Relaxed structures: ScIn3AlN5

In ScIn3AlN5, one N atom in 15 (site 5 of 5) was replaced by C or O. All runs used one cell of 30 atoms, in which the atoms and the lattice relaxed.

ScIn3AlN5 (R3m), relaxed in PBEsol:
{"group": "R3m", "cell": {"a": 3.419, "c": 42.117}, "sites": [["Al", "3a", 0, 0, 0.0021], ["In", "3a", 0, 0, 0.2009], ["In", "3a", 0, 0, 0.6041], ["In", "3a", 0, 0, 0.7979], ["N", "3a", 0, 0, 0.0468], ["N", "3a", 0, 0, 0.2518], ["N", "3a", 0, 0, 0.4454], ["N", "3a", 0, 0, 0.656], ["N", "3a", 0, 0, 0.8488], ["Sc", "3a", 0, 0, 0.3962]]}

ScIn3AlN5 (R3m), relaxed in r2SCAN+rVV10:
{"group": "R3m", "cell": {"a": 3.418, "c": 42.173}, "sites": [["Al", "3a", 0, 0, 0.0021], ["In", "3a", 0, 0, 0.201], ["In", "3a", 0, 0, 0.6041], ["In", "3a", 0, 0, 0.7981], ["N", "3a", 0, 0, 0.0465], ["N", "3a", 0, 0, 0.2518], ["N", "3a", 0, 0, 0.4455], ["N", "3a", 0, 0, 0.6559], ["N", "3a", 0, 0, 0.8489], ["Sc", "3a", 0, 0, 0.3963]]}

C substituting for N (site 5 of 5) in ScIn3AlN5 (R3m), 1 in 15, spin-polarized, relaxed in PBEsol:
30
Lattice="-5.1651 -2.9821 0.0009 5.1653 -2.9824 -0.0004 1.7198 0.993 13.944" pbc="T T T"
N 0.001 -3.976 0.437
C -1.72 -0.993 0.387
N 1.722 -0.994 0.436
In -0.001 -3.977 2.599
In -1.723 -0.995 2.64
In 1.72 -0.995 2.599
N -3.45 -1.992 3.404
N 0.004 -1.992 3.403
N 3.442 -1.983 3.403
In -3.445 -1.989 5.554
In 0 -1.991 5.553
In 3.441 -1.987 5.552
N -1.723 -2.981 6.323
N 1.722 -2.984 6.322
N -0.003 -0.002 6.318
In -1.723 -2.983 8.478
In 1.72 -2.983 8.478
In -0.001 0 8.471
N -0.001 -3.979 9.254
N -1.721 -0.994 9.252
N 1.719 -0.994 9.254
Sc -0.001 -3.988 11.336
Sc -1.713 -0.989 11.335
Sc 1.712 -0.989 11.335
N -3.425 -1.977 11.966
N -0.001 -2.01 11.966
N 3.424 -1.978 11.966
Al -0.001 -2.053 13.869
Al -3.389 -1.956 13.868
Al 3.387 -1.957 13.869

C substituting for N (site 5 of 5) in ScIn3AlN5 (R3m), 1 in 15, spin-polarized, relaxed in r2SCAN+rVV10:
30
Lattice="-5.1651 -2.982 0.0008 5.1652 -2.9824 -0.0004 1.72 0.9931 13.9701" pbc="T T T"
N 0.001 -3.976 0.439
C -1.72 -0.993 0.393
N 1.722 -0.994 0.439
In -0.001 -3.977 2.604
In 1.72 -0.995 2.604
In -1.724 -0.995 2.668
N -3.452 -1.993 3.411
N 0.005 -1.993 3.41
N 3.442 -1.981 3.41
In -3.447 -1.99 5.563
In 0.002 -1.991 5.562
In 3.441 -1.985 5.561
N -1.723 -2.981 6.332
N 1.723 -2.984 6.331
N -0.003 -0.002 6.327
In -1.723 -2.983 8.485
In 1.721 -2.983 8.485
In -0.001 -0.001 8.478
N -0.001 -3.979 9.265
N -1.721 -0.994 9.264
N 1.719 -0.994 9.264
Sc 0 -3.987 11.351
Sc -1.714 -0.989 11.351
Sc 1.713 -0.989 11.351
N -3.426 -1.978 12.003
N -0.001 -2.009 12.003
N 3.425 -1.978 12.003
Al -0.001 -2.059 13.894
Al -3.384 -1.954 13.893
Al 3.382 -1.953 13.894

O substituting for N (site 5 of 5) in ScIn3AlN5 (R3m), 1 in 15, relaxed in PBEsol:
30
Lattice="-5.145 -2.9705 0.0004 5.1446 -2.9698 -0.0002 1.7142 0.9897 14.0806" pbc="T T T"
N 0 -3.96 0.444
O -1.718 -0.992 0.404
N 1.715 -0.99 0.444
In -0.001 -3.96 2.659
In -1.716 -0.99 2.717
In 1.715 -0.99 2.659
N -3.435 -1.983 3.438
N 0.004 -1.983 3.437
N 3.43 -1.975 3.437
In -3.434 -1.983 5.606
In 0.003 -1.983 5.605
In 3.429 -1.976 5.605
N -1.715 -2.967 6.395
N 1.717 -2.972 6.395
N -0.003 -0.002 6.394
In -1.716 -2.97 8.534
In 1.714 -2.971 8.534
In -0.001 -0.001 8.532
N -0.001 -3.961 9.358
N -1.715 -0.99 9.359
N 1.714 -0.99 9.358
Sc -0.001 -3.961 11.407
Sc -1.714 -0.99 11.408
Sc 1.714 -0.99 11.407
N -3.433 -1.982 12.109
N 0 -1.978 12.109
N 3.432 -1.981 12.109
Al -0.001 -2.056 13.97
Al -3.362 -1.941 13.969
Al 3.364 -1.943 13.97

O substituting for N (site 5 of 5) in ScIn3AlN5 (R3m), 1 in 15, relaxed in r2SCAN+rVV10:
30
Lattice="-5.1431 -2.9693 0.0003 5.1426 -2.9685 -0.0002 1.7137 0.9894 14.1063" pbc="T T T"
N 0 -3.958 0.445
O -1.718 -0.992 0.407
N 1.715 -0.989 0.445
In -0.001 -3.959 2.666
In -1.715 -0.99 2.722
In 1.714 -0.99 2.666
N -3.433 -1.982 3.443
N 0.003 -1.982 3.443
N 3.428 -1.975 3.442
In -3.433 -1.982 5.613
In 0.003 -1.982 5.612
In 3.428 -1.975 5.612
N -1.715 -2.966 6.406
N 1.717 -2.97 6.405
N -0.003 -0.002 6.405
In -1.715 -2.969 8.543
In 1.714 -2.969 8.543
In -0.001 -0.001 8.542
N -0.001 -3.959 9.372
N -1.714 -0.99 9.373
N 1.713 -0.99 9.372
Sc -0.001 -3.96 11.426
Sc -1.714 -0.989 11.427
Sc 1.713 -0.989 11.426
N -3.432 -1.981 12.145
N 0 -1.976 12.145
N 3.431 -1.981 12.145
Al -0.001 -2.057 13.996
Al -3.359 -1.939 13.995
Al 3.361 -1.941 13.996
